Relaxed structures: CoNiGeSi

Hydrostatic pressure was applied to CoNiGeSi. The atoms and the lattice relaxed at each pressure.

CoNiGeSi (Pmmm), unstable to distortion according to a learned potential, relaxed in rSCAN (VASP):
{"group": "Pmmm", "cell": {"a": 2.808, "b": 4.017, "c": 4.056}, "sites": [["Co", "1a", 0, 0, 0], ["Ge", "1f", 0.5, 0.5, 0], ["Ni", "1g", 0, 0.5, 0.5], ["Si", "1d", 0.5, 0, 0.5]]}

CoNiGeSi (Pmmm), at 3 GPa, relaxed in PBEsol (GPAW):
{"group": "Pmmm", "cell": {"a": 2.802, "b": 4.016, "c": 4.019}, "sites": [["Co", "1a", 0, 0, 0], ["Ge", "1f", 0.5, 0.5, 0], ["Ni", "1g", 0, 0.5, 0.5], ["Si", "1d", 0.5, 0, 0.5]]}

CoNiGeSi (Pmmm), at 6 GPa, relaxed in PBEsol (GPAW):
{"group": "Pmmm", "cell": {"a": 2.791, "b": 3.996, "c": 4.0}, "sites": [["Co", "1a", 0, 0, 0], ["Ge", "1f", 0.5, 0.5, 0], ["Ni", "1g", 0, 0.5, 0.5], ["Si", "1d", 0.5, 0, 0.5]]}

CoNiGeSi (Pmmm), at 9 GPa, relaxed in PBEsol (GPAW):
{"group": "Pmmm", "cell": {"a": 2.78, "b": 3.978, "c": 3.982}, "sites": [["Co", "1a", 0, 0, 0], ["Ge", "1f", 0.5, 0.5, 0], ["Ni", "1g", 0, 0.5, 0.5], ["Si", "1d", 0.5, 0, 0.5]]}

CoNiGeSi (Pmmm), at 12 GPa, relaxed in PBEsol (GPAW):
{"group": "Pmmm", "cell": {"a": 2.77, "b": 3.96, "c": 3.964}, "sites": [["Co", "1a", 0, 0, 0], ["Ge", "1f", 0.5, 0.5, 0], ["Ni", "1g", 0, 0.5, 0.5], ["Si", "1d", 0.5, 0, 0.5]]}

CoNiGeSi (Pmmm), at 12 GPa, relaxed in rSCAN (VASP):
{"group": "Pmmm", "cell": {"a": 2.76, "b": 3.953, "c": 3.969}, "sites": [["Co", "1a", 0, 0, 0], ["Ge", "1f", 0.5, 0.5, 0], ["Ni", "1g", 0, 0.5, 0.5], ["Si", "1d", 0.5, 0, 0.5]]}
